Relaxed structures: Fe4Rh5Cu

Films of Fe4Rh5Cu with (101) faces were cut to different thicknesses. Each has the bulk's composition, and bare surfaces. Indices refer to the conventional cell of the ordered crystal (P4/mmm). On the cubic axes of the simpler crystal in which Fe and Cu aren't told apart, (101) is of the type {510}. The in-plane lattice was held at the bulk's, and all atoms relaxed.

Fe4Rh5Cu (P4/mmm), spin-polarized, relaxed in PBEsol:
{"group": "P4/mmm", "cell": {"a": 2.979, "c": 14.59}, "sites": [["Cu", "1b", 0, 0, 0.5], ["Fe", "2g", 0, 0, 0.1019], ["Fe", "2g", 0, 0, 0.3067], ["Rh", "1c", 0.5, 0.5, 0], ["Rh", "2h", 0.5, 0.5, 0.2018], ["Rh", "2h", 0.5, 0.5, 0.3999]]}

The (101) surface of Fe4Rh5Cu (P4/mmm), 5.8 Å film, spin-polarized, relaxed in r2SCAN:
20
Lattice="15.0357 0 0 0 3.002 0 0 0 18.2562" pbc="T T F"
Fe 1.375 0 6.563
Rh 9.053 1.501 6.641
Fe 4.501 0 7.27
Rh 11.856 1.501 7.266
Cu 7.155 0 7.493
Rh 14.756 1.501 7.669
Rh 2.642 1.501 8.121
Fe 10.075 0 8.226
Fe 12.991 0 8.849
Rh 5.565 1.501 8.859
Fe 0.838 0 9.407
Rh 8.264 1.501 9.397
Fe 3.754 0 10.031
Rh 11.187 1.501 10.135
Rh 14.109 1.501 10.587
Cu 6.674 0 10.763
Fe 9.328 0 10.986
Rh 1.973 1.501 10.99
Rh 4.776 1.501 11.615
Fe 12.454 0 11.693

The (101) surface of Fe4Rh5Cu (P4/mmm), 5.8 Å film, spin-polarized, relaxed in PBEsol:
20
Lattice="14.892 0 0 0 2.9792 0 0 0 18.2562" pbc="T T F"
Fe 1.109 0 6.425
Rh 9.13 1.49 6.919
Fe 4.512 0 7.174
Rh 11.815 1.49 7.359
Cu 7.123 0 7.52
Rh 14.465 1.49 7.64
Rh 2.577 1.49 7.734
Fe 10.188 0 8.539
Rh 5.497 1.49 8.83
Fe 12.83 0 9.06
Fe 0.867 0 9.196
Rh 8.2 1.49 9.426
Fe 3.509 0 9.717
Rh 11.12 1.49 10.522
Rh 14.123 1.49 10.617
Cu 6.574 0 10.736
Rh 1.882 1.49 10.898
Fe 9.184 0 11.082
Rh 4.567 1.49 11.337
Fe 12.588 0 11.831

The (101) surface of Fe4Rh5Cu (P4/mmm), 8.8 Å film, spin-polarized, relaxed in r2SCAN:
30
Lattice="15.0357 0 0 0 3.002 0 0 0 21.1764" pbc="T T F"
Fe 1.435 0 6.619
Rh 9.082 1.501 6.599
Fe 4.471 0 7.189
Rh 11.856 1.501 7.216
Cu 7.188 0 7.474
Rh 14.774 1.501 7.695
Fe 10.068 0 8.214
Rh 2.679 1.501 8.204
Fe 12.956 0 8.802
Rh 5.539 1.501 8.765
Fe 0.846 0 9.402
Rh 8.308 1.501 9.351
Fe 3.886 0 10.089
Rh 11.21 1.501 10.061
Cu 6.613 0 10.588
Rh 14.131 1.501 10.588
Fe 9.34 0 11.087
Rh 2.015 1.501 11.115
Fe 12.379 0 11.775
Rh 4.918 1.501 11.826
Fe 0.27 0 12.374
Rh 7.687 1.501 12.411
Fe 3.157 0 12.962
Rh 10.547 1.501 12.972
Rh 13.488 1.501 13.482
Cu 6.038 0 13.702
Fe 8.755 0 13.988
Rh 1.369 1.501 13.96
Fe 11.791 0 14.557
Rh 4.144 1.501 14.577

The (101) surface of Fe4Rh5Cu (P4/mmm), 8.8 Å film, spin-polarized, relaxed in PBEsol:
30
Lattice="14.892 0 0 0 2.9792 0 0 0 21.1764" pbc="T T F"
Fe 1.488 0 6.707
Rh 8.994 1.49 6.662
Fe 4.341 0 7.206
Rh 11.765 1.49 7.241
Cu 7.053 0 7.439
Rh 14.6 1.49 7.689
Fe 10.003 0 8.245
Rh 2.658 1.49 8.309
Fe 12.859 0 8.844
Rh 5.477 1.49 8.792
Rh 8.207 1.49 9.306
Fe 0.818 0 9.384
Rh 11.109 1.49 10.048
Fe 3.868 0 10.119
Cu 6.55 0 10.588
Rh 13.996 1.49 10.588
Fe 9.231 0 11.058
Rh 1.991 1.49 11.129
Fe 12.281 0 11.793
Rh 4.892 1.49 11.871
Fe 0.241 0 12.332
Rh 7.623 1.49 12.385
Fe 3.097 0 12.931
Rh 10.441 1.49 12.867
Rh 13.391 1.49 13.487
Cu 6.047 0 13.738
Rh 1.335 1.49 13.935
Fe 8.758 0 13.971
Fe 11.611 0 14.47
Rh 4.106 1.49 14.515

The (101) surface of Fe4Rh5Cu (P4/mmm), 11.7 Å film, spin-polarized, relaxed in r2SCAN:
40
Lattice="15.0357 0 0 0 3.002 0 0 0 24.0966" pbc="T T F"
Fe 1.43 0 6.612
Rh 9.091 1.501 6.57
Fe 4.455 0 7.143
Rh 11.867 1.501 7.205
Cu 7.206 0 7.465
Rh 14.785 1.501 7.721
Fe 10.068 0 8.192
Rh 2.676 1.501 8.199
Rh 5.531 1.501 8.715
Fe 12.961 0 8.792
Rh 8.33 1.501 9.333
Fe 0.864 0 9.418
Fe 3.88 0 10.036
Rh 11.22 1.501 10.035
Cu 6.608 0 10.541
Rh 14.128 1.501 10.608
Fe 9.355 0 11.094
Rh 2.041 1.501 11.164
Fe 12.338 0 11.758
Rh 4.9 1.501 11.769
Fe 0.285 0 12.338
Rh 7.723 1.501 12.328
Rh 10.581 1.501 12.933
Fe 3.267 0 13.003
Rh 13.53 1.501 13.488
Cu 6.014 0 13.556
Fe 8.742 0 14.06
Rh 1.402 1.501 14.062
Fe 11.758 0 14.679
Rh 4.292 1.501 14.763
Fe 14.697 0 15.305
Rh 7.091 1.501 15.382
Fe 2.554 0 15.904
Rh 9.947 1.501 15.897
Rh 12.873 1.501 16.375
Cu 5.416 0 16.631
Rh 0.756 1.501 16.892
Fe 8.168 0 16.954
Fe 11.192 0 17.485
Rh 3.531 1.501 17.526

The (101) surface of Fe4Rh5Cu (P4/mmm), 11.7 Å film, spin-polarized, relaxed in PBEsol:
40
Lattice="14.892 0 0 0 2.9792 0 0 0 24.0966" pbc="T T F"
Rh 9.005 1.49 6.634
Fe 1.468 0 6.7
Fe 4.316 0 7.171
Rh 11.779 1.49 7.247
Cu 7.078 0 7.433
Rh 14.631 1.49 7.752
Fe 9.999 0 8.22
Rh 2.64 1.49 8.304
Rh 5.473 1.49 8.743
Fe 12.868 0 8.848
Rh 8.229 1.49 9.303
Fe 0.849 0 9.458
Rh 11.11 1.49 10.031
Fe 3.851 0 10.06
Cu 6.54 0 10.538
Rh 13.989 1.49 10.628
Fe 9.256 0 11.068
Rh 2.044 1.49 11.21
Fe 12.214 0 11.77
Rh 4.859 1.49 11.794
Fe 0.288 0 12.326
Rh 7.643 1.49 12.302
Rh 10.458 1.49 12.887
Fe 3.246 0 13.028
Rh 13.405 1.49 13.468
Cu 5.962 0 13.558
Fe 8.65 0 14.037
Rh 1.391 1.49 14.065
Fe 11.653 0 14.639
Rh 4.272 1.49 14.794
Fe 14.526 0 15.248
Rh 7.029 1.49 15.354
Rh 9.861 1.49 15.793
Fe 2.503 0 15.877
Rh 12.763 1.49 16.345
Cu 5.424 0 16.664
Rh 0.723 1.49 16.849
Fe 8.185 0 16.926
Fe 11.034 0 17.397
Rh 3.497 1.49 17.462
